Relaxed structures: YPtPdIn

One point defect at a time was put into YPtPdIn: Pd vacancy; Pt vacancy; Pd interstitial. The perfect cell has 32 atoms. Its lattice was held, and the atoms relaxed.

A neutral Pd vacancy in YPtPdIn (P63mc), 32-atom cell, relaxed in r2SCAN:
{"group": "P3m1", "cell": {"a": 9.121, "c": 8.965}, "sites": [["In", "1a", 0, 0, 0.2467], ["In", "1a", 0, 0, 0.7492], ["In", "3d", 0.0044, 0.5022, 0.2443], ["In", "3d", 0.5003, 0.0007, 0.7431], ["Pd", "1c", "2/3", "1/3", 0.8358], ["Pd", "3d", 0.1669, 0.3338, 0.8362], ["Pd", "3d", 0.3343, 0.1671, 0.335], ["Pt", "1b", "1/3", "2/3", 0.6619], ["Pt", "1c", "2/3", "1/3", 0.1589], ["Pt", "3d", 0.1666, 0.3332, 0.1616], ["Pt", "3d", 0.3318, 0.1659, 0.6589], ["Y", "1b", "1/3", "2/3", 0.0044], ["Y", "1c", "2/3", "1/3", 0.4979], ["Y", "3d", 0.1673, 0.3346, 0.5004], ["Y", "3d", 0.3348, 0.1674, 0.9987]]}

A neutral Pd vacancy in YPtPdIn (P63mc), 32-atom cell, relaxed in PBEsol:
{"group": "P3m1", "cell": {"a": 9.074, "c": 8.84}, "sites": [["In", "1b", "1/3", "2/3", 0.2479], ["In", "1b", "1/3", "2/3", 0.75], ["In", "3d", 0.3324, 0.1662, 0.7435], ["In", "3d", 0.3389, 0.1694, 0.2453], ["Pd", "1a", 0, 0, 0.8355], ["Pd", "3d", 0.1661, 0.3322, 0.3346], ["Pd", "3d", 0.5004, 0.0008, 0.8354], ["Pt", "1a", 0, 0, 0.1594], ["Pt", "1c", "2/3", "1/3", 0.6632], ["Pt", "3d", 0.0011, 0.5006, 0.1608], ["Pt", "3d", 0.1676, 0.3351, 0.6588], ["Y", "1a", 0, 0, 0.4976], ["Y", "1c", "2/3", "1/3", 0.0046], ["Y", "3d", 0.1658, 0.3317, 0.9985], ["Y", "3d", 0.5007, 0.0013, 0.5]]}

A neutral Pt vacancy in YPtPdIn (P63mc), 32-atom cell, relaxed in r2SCAN:
{"group": "P3m1", "cell": {"a": 9.121, "c": 8.965}, "sites": [["In", "1a", 0, 0, 0.2379], ["In", "1a", 0, 0, 0.7466], ["In", "3d", 0.0005, 0.5003, 0.2501], ["In", "3d", 0.007, 0.5035, 0.7453], ["Pd", "1b", "1/3", "2/3", 0.3382], ["Pd", "1c", "2/3", "1/3", 0.8354], ["Pd", "3d", 0.1666, 0.3333, 0.8338], ["Pd", "3d", 0.3321, 0.166, 0.3355], ["Pt", "1c", "2/3", "1/3", 0.1595], ["Pt", "3d", 0.1671, 0.3343, 0.1602], ["Pt", "3d", 0.3348, 0.1674, 0.6608], ["Y", "1b", "1/3", "2/3", 0.9989], ["Y", "1c", "2/3", "1/3", 0.5013], ["Y", "3d", 0.1629, 0.3259, 0.497], ["Y", "3d", 0.3363, 0.1682, 0]]}

A neutral Pt vacancy in YPtPdIn (P63mc), 32-atom cell, relaxed in PBEsol:
{"group": "P3m1", "cell": {"a": 9.074, "c": 8.84}, "sites": [["In", "1b", "1/3", "2/3", 0.2368], ["In", "1b", "1/3", "2/3", 0.7477], ["In", "3d", 0.3337, 0.1668, 0.2508], ["In", "3d", 0.3424, 0.1712, 0.7445], ["Pd", "1a", 0, 0, 0.8341], ["Pd", "1c", "2/3", "1/3", 0.3377], ["Pd", "3d", 0.0013, 0.5006, 0.8348], ["Pd", "3d", 0.1675, 0.335, 0.3351], ["Pt", "1a", 0, 0, 0.1594], ["Pt", "3d", 0.1658, 0.3316, 0.6608], ["Pt", "3d", 0.5007, 0.0014, 0.1606], ["Y", "1a", 0, 0, 0.5009], ["Y", "1c", "2/3", "1/3", 0.9982], ["Y", "3d", 0.0076, 0.5038, 0.4973], ["Y", "3d", 0.165, 0.3299, 0.9995]]}

A neutral Pd interstitial in YPtPdIn (P63mc), 32-atom cell, relaxed in r2SCAN:
{"group": "P3m1", "cell": {"a": 9.121, "c": 8.965}, "sites": [["In", "1b", "1/3", "2/3", 0.2014], ["In", "1b", "1/3", "2/3", 0.791], ["In", "3d", 0.3297, 0.1648, 0.7438], ["In", "3d", 0.3298, 0.1649, 0.2479], ["Pd", "1a", 0, 0, 0.8336], ["Pd", "1b", "1/3", "2/3", 0.4959], ["Pd", "1c", "2/3", "1/3", 0.3281], ["Pd", "3d", 0.1699, 0.3399, 0.3379], ["Pd", "3d", 0.5025, 0.005, 0.8362], ["Pt", "1a", 0, 0, 0.1618], ["Pt", "1c", "2/3", "1/3", 0.6683], ["Pt", "3d", 0.1693, 0.3386, 0.6577], ["Pt", "3d", 0.5025, 0.005, 0.1589], ["Y", "1a", 0, 0, 0.5002], ["Y", "1c", "2/3", "1/3", 0.0006], ["Y", "3d", 0.1621, 0.3241, 0.9991], ["Y", "3d", 0.5094, 0.0188, 0.499]]}

A neutral Pd interstitial in YPtPdIn (P63mc), 32-atom cell, relaxed in PBEsol:
{"group": "P3m1", "cell": {"a": 9.074, "c": 8.84}, "sites": [["In", "1c", "2/3", "1/3", 0.1981], ["In", "1c", "2/3", "1/3", 0.7962], ["In", "3d", 0.1684, 0.3368, 0.249], ["In", "3d", 0.1686, 0.3371, 0.7433], ["Pd", "1a", 0, 0, 0.3282], ["Pd", "1b", "1/3", "2/3", 0.833], ["Pd", "1c", "2/3", "1/3", 0.497], ["Pd", "3d", 0.3281, 0.164, 0.8358], ["Pd", "3d", 0.504, 0.0081, 0.3374], ["Pt", "1a", 0, 0, 0.6682], ["Pt", "1b", "1/3", "2/3", 0.1619], ["Pt", "3d", 0.3281, 0.1641, 0.1589], ["Pt", "3d", 0.5035, 0.0069, 0.6578], ["Y", "1a", 0, 0, 0.0003], ["Y", "1b", "1/3", "2/3", 0.4999], ["Y", "3d", 0.0101, 0.505, 0.9989], ["Y", "3d", 0.3146, 0.1573, 0.4986]]}
